Relaxed structures: Pt6AgSn

In Pt6AgSn, one Ag atom in 4 was replaced by Li or Mg. All runs used one cell of 32 atoms, in which the atoms and the lattice relaxed.

Pt6AgSn (P4/mmm), relaxed in r2SCAN:
{"group": "P4/mmm", "cell": {"a": 4.018, "c": 7.909}, "sites": [["Ag", "1c", 0.5, 0.5, 0], ["Pt", "1a", 0, 0, 0], ["Pt", "1b", 0, 0, 0.5], ["Pt", "4i", 0, 0.5, 0.2504], ["Sn", "1d", 0.5, 0.5, 0.5]]}

Pt6AgSn (P4/mmm), relaxed in PBEsol:
{"group": "P4/mmm", "cell": {"a": 3.983, "c": 7.907}, "sites": [["Ag", "1c", 0.5, 0.5, 0], ["Pt", "1a", 0, 0, 0], ["Pt", "1b", 0, 0, 0.5], ["Pt", "4i", 0, 0.5, 0.2492], ["Sn", "1d", 0.5, 0.5, 0.5]]}

Pt6AgSn (P4/mmm), relaxed in r2SCAN+SOC:
{"group": "P4/mmm", "cell": {"a": 4.015, "c": 7.918}, "sites": [["Ag", "1c", 0.5, 0.5, 0], ["Pt", "1a", 0, 0, 0], ["Pt", "1b", 0, 0, 0.5], ["Pt", "4i", 0, 0.5, 0.25], ["Sn", "1d", 0.5, 0.5, 0.5]]}

Pt6AgSn (P4/mmm), relaxed in HSE06:
{"group": "P4/mmm", "cell": {"a": 4.016, "c": 7.864}, "sites": [["Ag", "1c", 0.5, 0.5, 0], ["Pt", "1a", 0, 0, 0], ["Pt", "1b", 0, 0, 0.5], ["Pt", "4i", 0, 0.5, 0.2512], ["Sn", "1d", 0.5, 0.5, 0.5]]}

Pt6AgSn (P4/mmm), relaxed in HSEsol:
{"group": "P4/mmm", "cell": {"a": 3.977, "c": 7.814}, "sites": [["Ag", "1c", 0.5, 0.5, 0], ["Pt", "1a", 0, 0, 0], ["Pt", "1b", 0, 0, 0.5], ["Pt", "4i", 0, 0.5, 0.2506], ["Sn", "1d", 0.5, 0.5, 0.5]]}

Li substituting for Ag in Pt6AgSn (P4/mmm), 1 in 4, relaxed in r2SCAN:
{"group": "I4/mmm", "cell": {"a": 8.013, "c": 15.756}, "sites": [["Ag", "2a", 0, 0, 0], ["Ag", "4c", 0, 0.5, 0], ["Li", "2b", 0, 0, 0.5], ["Pt", "8f", 0.25, 0.25, 0.25], ["Pt", "8h", 0.2478, 0.2478, 0.5], ["Pt", "16n", 0, 0.244, 0.3776], ["Pt", "16n", 0, 0.2531, 0.1249], ["Sn", "4d", 0, 0.5, 0.25], ["Sn", "4e", 0, 0, 0.2484]]}

Li substituting for Ag in Pt6AgSn (P4/mmm), 1 in 4, relaxed in PBEsol:
{"group": "I4/mmm", "cell": {"a": 7.955, "c": 15.713}, "sites": [["Ag", "2a", 0, 0, 0], ["Ag", "4c", 0, 0.5, 0], ["Li", "2b", 0, 0, 0.5], ["Pt", "8f", 0.25, 0.25, 0.25], ["Pt", "8h", 0.2482, 0.2482, 0.5], ["Pt", "16n", 0, 0.2447, 0.378], ["Pt", "16n", 0, 0.2525, 0.1243], ["Sn", "4d", 0, 0.5, 0.25], ["Sn", "4e", 0, 0, 0.2489]]}

Li substituting for Ag in Pt6AgSn (P4/mmm), 1 in 4, relaxed in r2SCAN+SOC:
{"group": "I4/mmm", "cell": {"a": 8.011, "c": 15.755}, "sites": [["Ag", "2a", 0, 0, 0], ["Ag", "4c", 0, 0.5, 0], ["Li", "2b", 0, 0, 0.5], ["Pt", "8f", 0.25, 0.25, 0.25], ["Pt", "8h", 0.248, 0.248, 0.5], ["Pt", "16n", 0, 0.2442, 0.3778], ["Pt", "16n", 0, 0.2528, 0.1248], ["Sn", "4d", 0, 0.5, 0.25], ["Sn", "4e", 0, 0, 0.2487]]}

Li substituting for Ag in Pt6AgSn (P4/mmm), 1 in 4, relaxed in HSE06:
{"group": "I4/mmm", "cell": {"a": 8.008, "c": 15.658}, "sites": [["Ag", "2a", 0, 0, 0], ["Ag", "4c", 0, 0.5, 0], ["Li", "2b", 0, 0, 0.5], ["Pt", "8f", 0.25, 0.25, 0.25], ["Pt", "8h", 0.2479, 0.2479, 0.5], ["Pt", "16n", 0, 0.2426, 0.3775], ["Pt", "16n", 0, 0.2543, 0.1253], ["Sn", "4d", 0, 0.5, 0.25], ["Sn", "4e", 0, 0, 0.2473]]}

Mg substituting for Ag in Pt6AgSn (P4/mmm), 1 in 4, relaxed in r2SCAN:
{"group": "I4/mmm", "cell": {"a": 8.015, "c": 15.849}, "sites": [["Ag", "2b", 0, 0, 0.5], ["Ag", "4c", 0, 0.5, 0], ["Mg", "2a", 0, 0, 0], ["Pt", "8f", 0.25, 0.25, 0.25], ["Pt", "8h", 0.2487, 0.2487, 0], ["Pt", "16n", 0, 0.246, 0.1235], ["Pt", "16n", 0, 0.252, 0.3751], ["Sn", "4d", 0, 0.5, 0.25], ["Sn", "4e", 0, 0, 0.2516]]}

Mg substituting for Ag in Pt6AgSn (P4/mmm), 1 in 4, relaxed in PBEsol:
{"group": "I4/mmm", "cell": {"a": 7.955, "c": 15.82}, "sites": [["Ag", "2a", 0, 0, 0], ["Ag", "4c", 0, 0.5, 0], ["Mg", "2b", 0, 0, 0.5], ["Pt", "8f", 0.25, 0.25, 0.25], ["Pt", "8h", 0.2492, 0.2492, 0.5], ["Pt", "16n", 0, 0.2469, 0.3768], ["Pt", "16n", 0, 0.2514, 0.1244], ["Sn", "4d", 0, 0.5, 0.25], ["Sn", "4e", 0, 0, 0.2489]]}

Mg substituting for Ag in Pt6AgSn (P4/mmm), 1 in 4, relaxed in r2SCAN+SOC:
{"group": "I4/mmm", "cell": {"a": 8.012, "c": 15.852}, "sites": [["Ag", "2a", 0, 0, 0], ["Ag", "4c", 0, 0.5, 0], ["Mg", "2b", 0, 0, 0.5], ["Pt", "8f", 0.25, 0.25, 0.25], ["Pt", "8h", 0.2489, 0.2489, 0.5], ["Pt", "16n", 0, 0.2463, 0.3766], ["Pt", "16n", 0, 0.2519, 0.1248], ["Sn", "4d", 0, 0.5, 0.25], ["Sn", "4e", 0, 0, 0.2485]]}

Mg substituting for Ag in Pt6AgSn (P4/mmm), 1 in 4, relaxed in HSE06:
{"group": "I4/mmm", "cell": {"a": 8.003, "c": 15.777}, "sites": [["Ag", "2a", 0, 0, 0], ["Ag", "4c", 0, 0.5, 0], ["Mg", "2b", 0, 0, 0.5], ["Pt", "8f", 0.25, 0.25, 0.25], ["Pt", "8h", 0.2484, 0.2484, 0.5], ["Pt", "16n", 0, 0.2452, 0.3763], ["Pt", "16n", 0, 0.2525, 0.1253], ["Sn", "4d", 0, 0.5, 0.25], ["Sn", "4e", 0, 0, 0.2477]]}

Mg substituting for Ag in Pt6AgSn (P4/mmm), 1 in 4, relaxed in HSEsol:
{"group": "I4/mmm", "cell": {"a": 7.936, "c": 15.652}, "sites": [["Ag", "2b", 0, 0, 0.5], ["Ag", "4c", 0, 0.5, 0], ["Mg", "2a", 0, 0, 0], ["Pt", "8f", 0.25, 0.25, 0.25], ["Pt", "8h", 0.2487, 0.2487, 0], ["Pt", "16n", 0, 0.2458, 0.1236], ["Pt", "16n", 0, 0.2521, 0.3751], ["Sn", "4d", 0, 0.5, 0.25], ["Sn", "4e", 0, 0, 0.252]]}
